Relaxed structures: SnSi2Ge3

In strained SnSi2Ge3, one Ge atom in 15 (next to 2 Si and 2 Sn) was replaced by C, P or As. All runs used one cell of 30 atoms, in which the atoms and the lattice normal to the strained plane relaxed.

C substituting for Ge (next to 2 Si and 2 Sn) in SnSi2Ge3 (I-4m2), under +1% of biaxial strain in the (001) plane, 1 in 15, relaxed in PBEsol:
30
Lattice="4.0846 8.1693 0 -8.1693 4.0846 0 6.127 2.0423 8.314" pbc="T T T"
Sn -2.042 10.212 0.031
Sn -5.863 6.112 0.205
Sn -2.306 6.142 0.205
Ge 0.078 1.99 1.577
C -4.085 6.127 1.631
Ge -0.078 6.179 1.577
Ge -4.137 10.039 1.572
Ge 0.052 10.384 1.572
Si -4.069 4.455 2.676
Si -4.1 7.799 2.676
Si 0 4.085 2.846
Si 4.083 8.07 2.853
Si 0.001 8.269 2.853
Ge 2.064 3.996 4.108
Ge -2.064 4.173 4.108
Ge -2.096 8.145 4.09
Ge 6.18 8.194 4.09
Ge 2.042 8.169 4.155
Si 2.083 6.085 5.423
Si 6.127 6.127 5.436
Si 2.002 10.254 5.423
Si -1.981 6.175 5.493
Si 6.066 10.163 5.493
Ge 8.169 10.212 6.714
Ge 0.084 6.152 6.804
Ge 4.076 6.201 6.784
Ge 0.009 10.138 6.784
Ge 4 10.186 6.804
Sn 4.15 4.089 8.285
Sn 8.104 8.165 8.285

P substituting for Ge (next to 2 Si and 2 Sn) in SnSi2Ge3 (I-4m2), under +1% of biaxial strain in the (001) plane, 1 in 15, relaxed in PBEsol:
30
Lattice="4.0846 8.1693 0 -8.1693 4.0846 0 6.127 2.0423 8.5083" pbc="T T T"
Sn -6.113 6.12 0.012
Sn -2.057 6.134 0.012
Sn -2.042 10.212 0.017
Ge 0.02 2.023 1.636
P -4.085 6.127 1.62
Ge -0.02 6.147 1.636
Ge -4.108 10.173 1.599
Ge 0.024 10.25 1.599
Si -4.079 4.144 2.909
Si 0 4.085 2.924
Si -4.09 8.11 2.909
Si 4.08 8.133 2.932
Si 0.004 8.206 2.932
Ge -2.035 4.118 4.249
Ge 2.035 4.051 4.249
Ge -2.043 8.156 4.245
Ge 6.128 8.183 4.245
Ge 2.042 8.169 4.254
Si -2.027 6.141 5.602
Si 2.06 6.116 5.56
Si 6.127 6.127 5.575
Si 2.025 10.222 5.56
Si 6.112 10.197 5.602
Ge 0.036 6.109 6.901
Ge 4.078 6.126 6.898
Ge 0.007 10.212 6.898
Ge 4.049 10.229 6.901
Ge 8.169 10.212 6.892
Sn 4.12 4.08 8.501
Sn 8.134 8.174 8.501

As substituting for Ge (next to 2 Si and 2 Sn) in SnSi2Ge3 (I-4m2), under +1% of biaxial strain in the (001) plane, 1 in 15, relaxed in PBEsol:
30
Lattice="4.0846 8.1693 0 -8.1693 4.0846 0 6.127 2.0423 8.5546" pbc="T T T"
Sn -2.021 2.037 0
Sn 2.021 6.132 0
Sn -2.042 10.212 0.011
Ge 0.005 2.034 1.644
As -4.085 6.127 1.612
Ge -0.005 6.135 1.644
Ge -4.097 10.208 1.608
Ge 0.012 10.215 1.608
Si 0 4.085 2.943
Si 0.003 8.185 2.949
Si 4.082 8.154 2.949
Si -4.083 4.066 2.96
Si -4.086 8.188 2.96
Ge -2.033 4.099 4.28
Ge 2.033 4.07 4.28
Ge -2.035 8.161 4.281
Ge 2.042 8.169 4.277
Ge 6.12 8.177 4.281
Si -2.041 6.131 5.625
Si 2.052 6.125 5.599
Si 6.127 6.127 5.611
Si 2.033 10.213 5.599
Si 6.125 10.207 5.625
Ge 0.018 6.104 6.928
Ge 4.079 6.112 6.93
Ge 0.006 10.227 6.93
Ge 4.067 10.234 6.928
Ge 8.169 10.212 6.937
Sn -0.046 8.166 8.523
Sn 4.13 8.173 8.523
